Relaxed structures: SrPd2Ge2

Films of SrPd2Ge2 with (100) faces were cut to different thicknesses. Each has the bulk's composition, and bare surfaces. Indices refer to the conventional cell of the ordered crystal (I4/mmm). The in-plane lattice was held at the bulk's, and all atoms relaxed.

The (100) surface of SrPd2Ge2 (I4/mmm), 4.4 Å film, relaxed in r2SCAN (VASP):
10
Lattice="10.2779 0 0 0 4.402 0 0 0 15.1847" pbc="T T F"
Ge 1.316 2.201 6.336
Ge 8.962 2.201 6.336
Sr 5.139 2.201 6.559
Pd 2.363 0 6.778
Pd 7.915 0 6.778
Pd 2.776 2.201 8.407
Pd 7.502 2.201 8.407
Sr 0 0 8.625
Ge 3.823 0 8.849
Ge 6.455 0 8.849

The (100) surface of SrPd2Ge2 (I4/mmm), 4.4 Å film, relaxed in PBEsol (Quantum ESPRESSO):
10
Lattice="10.188 0 0 0 4.3674 0 0 0 15.1847" pbc="T T F"
Ge 1.314 2.184 6.317
Ge 8.874 2.184 6.317
Sr 5.094 2.184 6.592
Pd 2.356 0 6.774
Pd 7.832 0 6.774
Pd 2.738 2.184 8.411
Pd 7.45 2.184 8.411
Sr 0 0 8.593
Ge 3.78 0 8.868
Ge 6.408 0 8.868

The (100) surface of SrPd2Ge2 (I4/mmm), 6.6 Å film, relaxed in r2SCAN (VASP):
15
Lattice="10.2779 0 0 0 4.402 0 0 0 17.3694" pbc="T T F"
Ge 1.376 2.201 6.429
Sr 5.139 2.201 6.439
Ge 8.901 2.201 6.429
Pd 2.437 0 6.747
Pd 7.841 0 6.747
Sr 0 0 8.685
Ge 3.89 0 8.685
Ge 6.388 0 8.685
Pd 2.608 2.201 8.685
Pd 7.67 2.201 8.685
Pd 2.437 0 10.622
Pd 7.841 0 10.622
Ge 1.376 2.201 10.94
Sr 5.139 2.201 10.93
Ge 8.901 2.201 10.94

The (100) surface of SrPd2Ge2 (I4/mmm), 6.6 Å film, relaxed in PBEsol (Quantum ESPRESSO):
15
Lattice="10.188 0 0 0 4.3674 0 0 0 17.3694" pbc="T T F"
Ge 1.351 2.184 6.432
Ge 8.837 2.184 6.432
Sr 5.094 2.184 6.472
Pd 2.412 0 6.753
Pd 7.776 0 6.753
Sr 0 0 8.685
Ge 3.855 0 8.685
Ge 6.333 0 8.685
Pd 2.578 2.184 8.685
Pd 7.61 2.184 8.685
Pd 2.412 0 10.616
Pd 7.776 0 10.616
Ge 1.351 2.184 10.937
Sr 5.094 2.184 10.898
Ge 8.837 2.184 10.937

The (100) surface of SrPd2Ge2 (I4/mmm), 8.7 Å film, relaxed in r2SCAN (VASP):
20
Lattice="10.2779 0 0 0 4.402 0 0 0 19.554" pbc="T T F"
Ge 1.425 2.201 6.355
Ge 8.853 2.201 6.355
Sr 5.139 2.201 6.476
Pd 2.483 0 6.732
Pd 7.794 0 6.732
Sr 0 0 8.557
Pd 2.607 2.201 8.626
Pd 7.671 2.201 8.626
Ge 3.846 0 8.779
Ge 6.432 0 8.779
Ge 1.293 2.201 10.775
Ge 8.985 2.201 10.775
Pd 2.532 0 10.928
Pd 7.746 0 10.928
Sr 5.139 2.201 10.997
Pd 2.655 2.201 12.822
Pd 7.622 2.201 12.822
Sr 0 0 13.078
Ge 3.714 0 13.2
Ge 6.564 0 13.2
